Relaxed structures: Zr3Pt2Si4

Biaxial strain was applied to Zr3Pt2Si4 in the (010) plane. Positive strain is tensile. Indices refer to the conventional cell of the ordered crystal (C2/m). The atoms and the rest of the lattice relaxed, so that the only stress is the imposed one.

Zr3Pt2Si4 (C2/m), relaxed in LDA (GPAW):
{"group": "C2/m", "cell": {"a": 9.811, "b": 4.011, "c": 7.873, "beta": 110.45}, "sites": [["Pt", "4i", 0.1561, 0.5, 0.3126], ["Si", "4i", 0.0956, 0, 0.4309], ["Si", "4i", 0.2271, 0.5, 0.0612], ["Zr", "2a", 0, 0, 0], ["Zr", "4i", 0.1309, 0.5, 0.6965]]}

Zr3Pt2Si4 (C2/m), relaxed in revTPSS (VASP):
{"group": "C2/m", "cell": {"a": 9.895, "b": 4.042, "c": 7.916, "beta": 110.49}, "sites": [["Pt", "4i", 0.1573, 0.5, 0.3141], ["Si", "4i", 0.0944, 0, 0.4293], ["Si", "4i", 0.2272, 0.5, 0.0614], ["Zr", "2a", 0, 0, 0], ["Zr", "4i", 0.1311, 0.5, 0.6959]]}

Zr3Pt2Si4 (C2/m), relaxed in BLYP (SIESTA):
{"group": "C2/m", "cell": {"a": 10.152, "b": 4.122, "c": 8.147, "beta": 109.41}, "sites": [["Pt", "4i", 0.1538, 0.5, 0.3118], ["Si", "4i", 0.0969, 0, 0.4364], ["Si", "4i", 0.2263, 0.5, 0.0607], ["Zr", "2a", 0, 0, 0], ["Zr", "4i", 0.1313, 0.5, 0.6997]]}

Zr3Pt2Si4 (C2/m), -0.75% biaxial strain in the (010) plane, relaxed in r2SCAN (VASP):
{"group": "C2/m", "cell": {"a": 9.864, "b": 4.075, "c": 7.901, "beta": 109.7}, "sites": [["Pt", "4i", 0.1559, 0.5, 0.3129], ["Si", "4i", 0.0961, 0, 0.4311], ["Si", "4i", 0.2282, 0.5, 0.0611], ["Zr", "2a", 0, 0, 0], ["Zr", "4i", 0.1316, 0.5, 0.6973]]}

Zr3Pt2Si4 (C2/m), -0.75% biaxial strain in the (010) plane, relaxed in PBEsol (VASP):
{"group": "C2/m", "cell": {"a": 9.799, "b": 4.07, "c": 7.861, "beta": 110.36}, "sites": [["Pt", "4i", 0.1556, 0.5, 0.3126], ["Si", "4i", 0.0958, 0, 0.4294], ["Si", "4i", 0.2281, 0.5, 0.061], ["Zr", "2a", 0, 0, 0], ["Zr", "4i", 0.1322, 0.5, 0.6956]]}

Zr3Pt2Si4 (C2/m), -0.75% biaxial strain in the (010) plane, relaxed in revTPSS (VASP):
{"group": "C2/m", "cell": {"a": 9.821, "b": 4.071, "c": 7.857, "beta": 110.49}, "sites": [["Pt", "4i", 0.1567, 0.5, 0.3139], ["Si", "4i", 0.0941, 0, 0.4277], ["Si", "4i", 0.228, 0.5, 0.0609], ["Zr", "2a", 0, 0, 0], ["Zr", "4i", 0.1322, 0.5, 0.6951]]}

Zr3Pt2Si4 (C2/m), +0.75% biaxial strain in the (010) plane, relaxed in r2SCAN (VASP):
{"group": "C2/m", "cell": {"a": 10.014, "b": 4.015, "c": 8.02, "beta": 109.7}, "sites": [["Pt", "4i", 0.1568, 0.5, 0.3132], ["Si", "4i", 0.0966, 0, 0.4345], ["Si", "4i", 0.2267, 0.5, 0.0622], ["Zr", "2a", 0, 0, 0], ["Zr", "4i", 0.1295, 0.5, 0.699]]}

Zr3Pt2Si4 (C2/m), +0.75% biaxial strain in the (010) plane, relaxed in PBEsol (VASP):
{"group": "C2/m", "cell": {"a": 9.947, "b": 4.009, "c": 7.98, "beta": 110.36}, "sites": [["Pt", "4i", 0.1568, 0.5, 0.313], ["Si", "4i", 0.0965, 0, 0.4329], ["Si", "4i", 0.2265, 0.5, 0.0619], ["Zr", "2a", 0, 0, 0], ["Zr", "4i", 0.1299, 0.5, 0.6974]]}

Zr3Pt2Si4 (C2/m), +0.75% biaxial strain in the (010) plane, relaxed in revTPSS (VASP):
{"group": "C2/m", "cell": {"a": 9.969, "b": 4.011, "c": 7.976, "beta": 110.49}, "sites": [["Pt", "4i", 0.1581, 0.5, 0.3145], ["Si", "4i", 0.0946, 0, 0.431], ["Si", "4i", 0.2263, 0.5, 0.0618], ["Zr", "2a", 0, 0, 0], ["Zr", "4i", 0.1298, 0.5, 0.6968]]}

Zr3Pt2Si4 (C2/m), +1.5% biaxial strain in the (010) plane, relaxed in r2SCAN (VASP):
{"group": "C2/m", "cell": {"a": 10.088, "b": 3.984, "c": 8.08, "beta": 109.7}, "sites": [["Pt", "4i", 0.1574, 0.5, 0.3135], ["Si", "4i", 0.0968, 0, 0.436], ["Si", "4i", 0.2258, 0.5, 0.0627], ["Zr", "2a", 0, 0, 0], ["Zr", "4i", 0.1283, 0.5, 0.6998]]}

Zr3Pt2Si4 (C2/m), +1.5% biaxial strain in the (010) plane, relaxed in PBEsol (VASP):
{"group": "C2/m", "cell": {"a": 10.021, "b": 3.977, "c": 8.039, "beta": 110.36}, "sites": [["Pt", "4i", 0.1574, 0.5, 0.3133], ["Si", "4i", 0.0966, 0, 0.4346], ["Si", "4i", 0.2255, 0.5, 0.0624], ["Zr", "2a", 0, 0, 0], ["Zr", "4i", 0.1287, 0.5, 0.6983]]}

Zr3Pt2Si4 (C2/m), +1.5% biaxial strain in the (010) plane, relaxed in LDA (GPAW):
{"group": "C2/m", "cell": {"a": 9.958, "b": 3.948, "c": 7.991, "beta": 110.45}, "sites": [["Pt", "4i", 0.1574, 0.5, 0.3132], ["Si", "4i", 0.096, 0, 0.4344], ["Si", "4i", 0.2252, 0.5, 0.0622], ["Zr", "2a", 0, 0, 0], ["Zr", "4i", 0.1286, 0.5, 0.6983]]}

Zr3Pt2Si4 (C2/m), +1.5% biaxial strain in the (010) plane, relaxed in revTPSS (VASP):
{"group": "C2/m", "cell": {"a": 10.043, "b": 3.98, "c": 8.035, "beta": 110.49}, "sites": [["Pt", "4i", 0.1589, 0.5, 0.3149], ["Si", "4i", 0.0948, 0, 0.4326], ["Si", "4i", 0.2254, 0.5, 0.0623], ["Zr", "2a", 0, 0, 0], ["Zr", "4i", 0.1286, 0.5, 0.6976]]}

Zr3Pt2Si4 (C2/m), +1.5% biaxial strain in the (010) plane, relaxed in BLYP (SIESTA):
{"group": "C2/m", "cell": {"a": 10.305, "b": 4.056, "c": 8.269, "beta": 109.38}, "sites": [["Pt", "4i", 0.1538, 0.5, 0.312], ["Si", "4i", 0.0973, 0, 0.4401], ["Si", "4i", 0.2241, 0.5, 0.062], ["Zr", "2a", 0, 0, 0], ["Zr", "4i", 0.1296, 0.5, 0.7015]]}

Zr3Pt2Si4 (C2/m), +1.5% biaxial strain in the (010) plane, other dimensions held, relaxed in r2SCAN (VASP):
{"group": "C2/m", "cell": {"a": 10.088, "b": 4.045, "c": 8.08, "beta": 109.7}, "sites": [["Pt", "4i", 0.1569, 0.5, 0.3133], ["Si", "4i", 0.0976, 0, 0.4348], ["Si", "4i", 0.2267, 0.5, 0.0626], ["Zr", "2a", 0, 0, 0], ["Zr", "4i", 0.1293, 0.5, 0.6991]]}

Zr3Pt2Si4 (C2/m), +1.5% biaxial strain in the (010) plane, other dimensions held, relaxed in PBEsol (VASP):
{"group": "C2/m", "cell": {"a": 10.021, "b": 4.039, "c": 8.039, "beta": 110.36}, "sites": [["Pt", "4i", 0.1569, 0.5, 0.3131], ["Si", "4i", 0.0975, 0, 0.4332], ["Si", "4i", 0.2265, 0.5, 0.0623], ["Zr", "2a", 0, 0, 0], ["Zr", "4i", 0.1297, 0.5, 0.6975]]}

Zr3Pt2Si4 (C2/m), +1.5% biaxial strain in the (010) plane, other dimensions held, relaxed in revTPSS (VASP):
{"group": "C2/m", "cell": {"a": 10.043, "b": 4.042, "c": 8.035, "beta": 110.49}, "sites": [["Pt", "4i", 0.1582, 0.5, 0.3146], ["Si", "4i", 0.0956, 0, 0.4314], ["Si", "4i", 0.2263, 0.5, 0.0622], ["Zr", "2a", 0, 0, 0], ["Zr", "4i", 0.1297, 0.5, 0.6968]]}
